Relaxed structures: HfFe4Al8

In HfFe4Al8, one Al atom in 32 (12-fold site) was replaced by Zn, Ga or Pb. All runs used one cell of 52 atoms, in which the atoms and the lattice relaxed.

Zn substituting for Al (12-fold site) in HfFe4Al8 (I4/mmm), 1 in 32, spin-polarized, relaxed in PBEsol:
{"group": "Fmm2", "cell": {"a": 9.842, "b": 16.994, "c": 16.961}, "sites": [["Al", "4a", 0, 0, 0.109], ["Al", "4a", 0, 0, 0.3908], ["Al", "4a", 0, 0, 0.8916], ["Al", "8b", 0.25, 0.25, 0.1421], ["Al", "8b", 0.25, 0.25, 0.3583], ["Al", "8c", 0, 0.0809, 0.7489], ["Al", "8c", 0, 0.0817, 0.2501], ["Al", "8c", 0, 0.1059, 0.5013], ["Al", "8c", 0, 0.108, 0.0001], ["Al", "8c", 0, 0.2496, 0.4189], ["Al", "8c", 0, 0.2497, 0.0812], ["Al", "8d", 0.2454, 0, 0.6674], ["Al", "8d", 0.2495, 0, 0.8306], ["Al", "16e", 0.2494, 0.1685, 0.5001], ["Al", "16e", 0.2499, 0.1417, 0.2502], ["Fe", "16e", 0.1248, 0.1249, 0.875], ["Fe", "16e", 0.125, 0.1269, 0.6255], ["Fe", "16e", 0.125, 0.1248, 0.3754], ["Fe", "16e", 0.1253, 0.1247, 0.1251], ["Hf", "8c", 0, 0.2493, 0.75], ["Hf", "8d", 0.2487, 0, 0.9989], ["Zn", "4a", 0, 0, 0.6076]]}

Zn substituting for Al (12-fold site) in HfFe4Al8 (I4/mmm), 1 in 32, spin-polarized, relaxed in r2SCAN (doubtful):
{"group": "Fmm2", "cell": {"a": 9.882, "b": 17.165, "c": 17.137}, "sites": [["Al", "4a", 0, 0, 0.3918], ["Al", "4a", 0, 0, 0.6086], ["Al", "4a", 0, 0, 0.8913], ["Al", "8b", 0.25, 0.25, 0.1425], ["Al", "8b", 0.25, 0.25, 0.3579], ["Al", "8c", 0, 0.0805, 0.2491], ["Al", "8c", 0, 0.0812, 0.7501], ["Al", "8c", 0, 0.106, 0.0012], ["Al", "8c", 0, 0.1076, 0.5001], ["Al", "8c", 0, 0.2497, 0.9193], ["Al", "8c", 0, 0.2498, 0.5809], ["Al", "8d", 0.2455, 0, 0.1678], ["Al", "8d", 0.2496, 0, 0.33], ["Al", "16e", 0.2495, 0.169, 0.0002], ["Al", "16e", 0.25, 0.1421, 0.7502], ["Fe", "16e", 0.125, 0.125, 0.3751], ["Fe", "16e", 0.1252, 0.1247, 0.8754], ["Fe", "16e", 0.1252, 0.1247, 0.6251], ["Fe", "16e", 0.1253, 0.1266, 0.1253], ["Hf", "8c", 0, 0.2494, 0.2501], ["Hf", "8d", 0.2488, 0, 0.4989], ["Zn", "4a", 0, 0, 0.1072]]}

Ga substituting for Al (12-fold site) in HfFe4Al8 (I4/mmm), 1 in 32, spin-polarized, relaxed in PBEsol:
{"group": "Fmm2", "cell": {"a": 9.839, "b": 16.981, "c": 16.984}, "sites": [["Al", "4a", 0, 0, 0.1087], ["Al", "4a", 0, 0, 0.3917], ["Al", "4a", 0, 0, 0.608], ["Al", "8b", 0.25, 0.25, 0.1418], ["Al", "8b", 0.25, 0.25, 0.3581], ["Al", "8c", 0, 0.0812, 0.7497], ["Al", "8c", 0, 0.0814, 0.25], ["Al", "8c", 0, 0.1081, 0.4999], ["Al", "8c", 0, 0.1083, 0.0001], ["Al", "8c", 0, 0.25, 0.4186], ["Al", "8c", 0, 0.25, 0.0813], ["Al", "8d", 0.2493, 0, 0.8314], ["Al", "8d", 0.2495, 0, 0.6691], ["Al", "16e", 0.25, 0.1419, 0.7499], ["Al", "16e", 0.25, 0.1687, 0.9999], ["Fe", "16e", 0.1248, 0.1252, 0.8748], ["Fe", "16e", 0.125, 0.125, 0.6248], ["Fe", "16e", 0.1252, 0.1248, 0.1249], ["Fe", "16e", 0.1252, 0.1249, 0.3749], ["Ga", "4a", 0, 0, 0.8937], ["Hf", "8c", 0, 0.2498, 0.7501], ["Hf", "8d", 0.2494, 0, 0.5007]]}

Ga substituting for Al (12-fold site) in HfFe4Al8 (I4/mmm), 1 in 32, spin-polarized, relaxed in r2SCAN (doubtful):
{"group": "Fmm2", "cell": {"a": 9.879, "b": 17.152, "c": 17.156}, "sites": [["Al", "4a", 0, 0, 0.1077], ["Al", "4a", 0, 0, 0.6082], ["Al", "4a", 0, 0, 0.8921], ["Al", "8b", 0.25, 0.25, 0.1422], ["Al", "8b", 0.25, 0.25, 0.3576], ["Al", "8c", 0, 0.0808, 0.2496], ["Al", "8c", 0, 0.081, 0.75], ["Al", "8c", 0, 0.1077, 0.9999], ["Al", "8c", 0, 0.108, 0.5001], ["Al", "8c", 0, 0.2499, 0.0809], ["Al", "8c", 0, 0.25, 0.419], ["Al", "8d", 0.2493, 0, 0.331], ["Al", "8d", 0.2495, 0, 0.1695], ["Al", "16e", 0.2499, 0.1423, 0.2499], ["Al", "16e", 0.2499, 0.1691, 0.9999], ["Fe", "16e", 0.125, 0.1252, 0.3748], ["Fe", "16e", 0.1251, 0.125, 0.1247], ["Fe", "16e", 0.1252, 0.1249, 0.6249], ["Fe", "16e", 0.1252, 0.1248, 0.875], ["Ga", "4a", 0, 0, 0.3944], ["Hf", "8c", 0, 0.2498, 0.2499], ["Hf", "8d", 0.2493, 0, 0.0006]]}

Pb substituting for Al (12-fold site) in HfFe4Al8 (I4/mmm), 1 in 32, spin-polarized, relaxed in PBEsol:
{"group": "Fmm2", "cell": {"a": 9.884, "b": 17.116, "c": 17.032}, "sites": [["Al", "4a", 0, 0, 0.1068], ["Al", "4a", 0, 0, 0.3945], ["Al", "4a", 0, 0, 0.8914], ["Al", "8b", 0.25, 0.25, 0.1426], ["Al", "8b", 0.25, 0.25, 0.3583], ["Al", "8c", 0, 0.0811, 0.2506], ["Al", "8c", 0, 0.0833, 0.7531], ["Al", "8c", 0, 0.1076, 0], ["Al", "8c", 0, 0.1186, 0.4972], ["Al", "8c", 0, 0.2474, 0.9171], ["Al", "8c", 0, 0.2474, 0.0813], ["Al", "8d", 0.2406, 0, 0.1703], ["Al", "8d", 0.2495, 0, 0.33], ["Al", "16e", 0.2472, 0.1688, 0.0004], ["Al", "16e", 0.2496, 0.142, 0.2505], ["Fe", "16e", 0.125, 0.1248, 0.1254], ["Fe", "16e", 0.1256, 0.1249, 0.375], ["Fe", "16e", 0.126, 0.1297, 0.6264], ["Fe", "16e", 0.1262, 0.1244, 0.8759], ["Hf", "8c", 0, 0.2492, 0.2491], ["Hf", "8d", 0.2435, 0, 0.9965], ["Pb", "4a", 0, 0, 0.6007]]}

Pb substituting for Al (12-fold site) in HfFe4Al8 (I4/mmm), 1 in 32, spin-polarized, relaxed in r2SCAN (doubtful):
{"group": "Fmm2", "cell": {"a": 9.929, "b": 17.292, "c": 17.215}, "sites": [["Al", "4a", 0, 0, 0.3918], ["Al", "4a", 0, 0, 0.6065], ["Al", "4a", 0, 0, 0.895], ["Al", "8b", 0.25, 0.25, 0.143], ["Al", "8b", 0.25, 0.25, 0.3579], ["Al", "8c", 0, 0.0806, 0.7502], ["Al", "8c", 0, 0.0825, 0.2532], ["Al", "8c", 0, 0.1072, 0.5], ["Al", "8c", 0, 0.1186, 0.9971], ["Al", "8c", 0, 0.2473, 0.5815], ["Al", "8c", 0, 0.2474, 0.4176], ["Al", "8d", 0.2404, 0, 0.671], ["Al", "8d", 0.2498, 0, 0.83], ["Al", "16e", 0.2468, 0.1691, 0.5003], ["Al", "16e", 0.2497, 0.1423, 0.7505], ["Fe", "16e", 0.1251, 0.1247, 0.6252], ["Fe", "16e", 0.1254, 0.1252, 0.8749], ["Fe", "16e", 0.1259, 0.1247, 0.3759], ["Fe", "16e", 0.1265, 0.1295, 0.1261], ["Hf", "8c", 0, 0.2494, 0.7499], ["Hf", "8d", 0.2432, 0, 0.497], ["Pb", "4a", 0, 0, 0.0992]]}
